Relaxed structures: Pb2TeO5

One point defect at a time was put into Pb2TeO5: Te vacancy; Pb vacancy (site 1 of 2); Te-on-Pb antisite (site 2 of 2). The perfect cell has 32 atoms. Its lattice was held, and the atoms relaxed.

Pb2TeO5 (P-1), relaxed in HSE06:
{"group": "P-1", "cell": {"a": 5.887, "b": 7.455, "c": 7.711, "alpha": 110.05, "beta": 112.44, "gamma": 90.0}, "sites": [["O", "2i", 0.0858, 0.3989, 0.1719], ["O", "2i", 0.0971, 0.2194, 0.708], ["O", "2i", 0.2539, 0, 0], ["O", "2i", 0.2989, 0.6736, 0.5979], ["O", "2i", 0.3894, 0.7804, 0.2921], ["Pb", "2i", 0.134, 0.1039, 0.2681], ["Pb", "2i", 0.491, 0.7519, 0.982], ["Te", "2i", 0.1682, 0.6526, 0.3364]]}

Pb2TeO5 (P-1), relaxed in PBEsol:
{"group": "P-1", "cell": {"a": 5.838, "b": 7.332, "c": 7.525, "alpha": 109.52, "beta": 112.82, "gamma": 90.0}, "sites": [["O", "2i", 0.074, 0.3892, 0.1481], ["O", "2i", 0.095, 0.2131, 0.697], ["O", "2i", 0.2564, 0, 0], ["O", "2i", 0.2983, 0.6414, 0.5965], ["O", "2i", 0.398, 0.7868, 0.3029], ["Pb", "2i", 0.1383, 0.1042, 0.2765], ["Pb", "2i", 0.4917, 0.7469, 0.9835], ["Te", "2i", 0.1665, 0.6438, 0.333]]}

Pb2TeO5 (P-1), relaxed in r2SCAN:
{"group": "P-1", "cell": {"a": 5.839, "b": 7.382, "c": 7.665, "alpha": 110.91, "beta": 112.39, "gamma": 90.0}, "sites": [["O", "2i", 0.0777, 0.3952, 0.1556], ["O", "2i", 0.0988, 0.212, 0.7047], ["O", "2i", 0.2546, 0, 0], ["O", "2i", 0.2969, 0.6654, 0.5935], ["O", "2i", 0.3941, 0.788, 0.2952], ["Pb", "2i", 0.1367, 0.1104, 0.2734], ["Pb", "2i", 0.4898, 0.7472, 0.9795], ["Te", "2i", 0.1659, 0.6534, 0.3317]]}

A neutral Te-on-Pb antisite (site 2 of 2) in Pb2TeO5 (P-1), 32-atom cell, relaxed in HSE06:
32
Lattice="-7.1249 -2.9433 -0.1938 -4.173 2.9433 -7.0394 2.9519 -5.8865 -6.8456" pbc="T T T"
O -4.305 -4.552 -12.123
Te -4.752 -2.902 -11.535
O -0.861 -3.176 -11.134
O -4.245 -2.705 -9.795
Te -0.629 -2.928 -9.356
O -6.038 -5.34 -9.261
Pb -3.646 -5.993 -8.83
O -8.388 -1.422 -8.751
Pb -3.661 -0.273 -8.82
O -1.603 -1.563 -8.671
O -1.141 -4.36 -8.387
Pb -5.953 -3.123 -7.872
Te 1.75 -5.803 -7.452
O -4.126 1.667 -7.223
O -4.163 -4.498 -7.093
O -4.227 -1.492 -7.054
O -4.335 -7.323 -6.944
Pb -2.547 -3.087 -6.39
Pb -9.202 -0.599 -6.216
O -6.877 -4.427 -6.111
O 0.308 -4.555 -5.407
O -6.867 -1.735 -5.357
Pb -4.907 -5.777 -5.348
O -2.157 0.028 -5.25
Pb -4.84 -0.415 -5.236
O -2.348 -5.493 -4.685
Te -7.598 -3.342 -4.73
O -4.159 -2.707 -4.249
Te -3.67 -2.822 -2.485
O -7.823 -2.286 -2.491
O -1.874 -2.632 -2.389
O -4.477 -1.491 -1.576

A neutral Te-on-Pb antisite (site 2 of 2) in Pb2TeO5 (P-1), 32-atom cell, relaxed in PBEsol:
32
Lattice="-6.9328 -2.9188 -0.205 -4.0744 2.9188 -6.9573 2.8585 -5.8377 -6.7524" pbc="T T T"
O -4.203 -4.541 -12.093
Te -4.655 -2.937 -11.312
O -6.471 -2.684 -11.296
O -0.956 -3.191 -11.018
O -3.931 -2.827 -9.621
O -5.792 -5.213 -9.317
Te -0.59 -2.914 -9.244
Pb -3.475 -5.901 -8.703
Pb -3.528 -0.176 -8.75
O -8.212 -1.463 -8.576
O -1.552 -1.582 -8.415
O -0.982 -4.367 -8.208
Pb -5.786 -3.045 -7.802
Te 1.541 -5.71 -7.328
O -4.182 1.584 -7.128
O -3.99 -4.443 -7.006
O -4.136 -1.407 -6.997
O -4.217 -7.269 -6.855
Pb -2.423 -2.889 -6.266
Pb -8.897 -0.513 -6.17
O -6.708 -4.393 -6.062
O -6.793 -1.628 -5.365
Pb -4.781 -5.676 -5.257
O 0.184 -4.493 -5.319
Pb -4.729 -0.18 -5.224
O -2.196 -0.046 -5.138
Te -7.392 -3.276 -4.633
O -4.293 -2.811 -4.246
O -1.75 -2.797 -2.706
Te -3.577 -2.889 -2.545
O -7.734 -2.233 -2.506
O -4.176 -1.494 -1.527

A neutral Te-on-Pb antisite (site 2 of 2) in Pb2TeO5 (P-1), 32-atom cell, relaxed in r2SCAN:
32
Lattice="-7.0855 -2.9196 -0.1409 -4.1017 2.9196 -6.8924 2.9838 -5.8392 -6.7516" pbc="T T T"
O -4.098 -4.538 -12.015
Te -4.595 -2.939 -11.284
O -6.401 -2.697 -11.346
O -0.92 -3.171 -10.971
O -3.98 -2.863 -9.558
O -5.934 -5.278 -9.174
Te -0.589 -2.906 -9.199
Pb -3.537 -5.872 -8.673
Pb -3.551 -0.202 -8.673
O -8.367 -1.427 -8.454
O -1.521 -1.543 -8.419
O -1.052 -4.346 -8.194
Pb -5.854 -3.045 -7.757
Te 1.73 -5.739 -7.341
O -4.112 1.62 -7.078
O -4.049 -4.435 -6.95
O -4.15 -1.433 -6.919
O -4.256 -7.258 -6.806
Pb -2.455 -2.958 -6.224
O -6.753 -4.372 -6.015
Pb -9.076 -0.544 -6.016
O 0.277 -4.453 -5.259
Pb -4.807 -5.695 -5.197
O -6.83 -1.656 -5.244
Pb -4.768 -0.276 -5.127
O -2.109 -0.015 -5.149
Te -7.475 -3.304 -4.593
O -4.227 -2.775 -4.17
Te -3.672 -2.842 -2.417
O -1.854 -2.74 -2.4
O -7.876 -2.263 -2.447
O -4.393 -1.461 -1.488
